Relaxed structures: AuSn2

In AuSn2, every Au atom was replaced by Cu, Ag or In. Each began in the structure of AuSn2, and the atoms and the lattice relaxed within its symmetry.

AuSn2 (Pnnm), relaxed in PBEsol:
{"group": "Pnnm", "cell": {"a": 5.507, "b": 6.969, "c": 3.873}, "sites": [["Au", "2a", 0, 0, 0], ["Sn", "4g", 0.193, 0.3592, 0]]}

AgSn2 (Pnnm), unstable to distortion according to a learned potential, relaxed in PBEsol:
{"group": "Pnnm", "cell": {"a": 4.633, "b": 7.343, "c": 4.379}, "sites": [["Ag", "2a", 0, 0, 0], ["Sn", "4g", 0.2067, 0.3476, 0]]}

InSn2 (Pnnm), unstable to distortion according to a learned potential, relaxed in PBEsol:
{"group": "Pnnm", "cell": {"a": 4.901, "b": 7.712, "c": 4.668}, "sites": [["In", "2a", 0, 0, 0], ["Sn", "4g", 0.2077, 0.3624, 0]]}

InSn2 (Pnnm), unstable to distortion according to a learned potential, relaxed in r2SCAN (doubtful: it relaxed to a cell whose proportions differ from the given one's by over 8%):
{"group": "Pnnm", "cell": {"a": 5.29, "b": 7.467, "c": 4.654}, "sites": [["In", "2a", 0, 0, 0], ["Sn", "4g", 0.2092, 0.3713, 0]]}

InSn2 (Pnnm), held on the lattice of AuSn2, relaxed in PBEsol:
{"group": "Pnnm", "cell": {"a": 5.5, "b": 6.975, "c": 3.874}, "sites": [["In", "2a", 0, 0, 0], ["Sn", "4g", 0.182, 0.3617, 0]]}
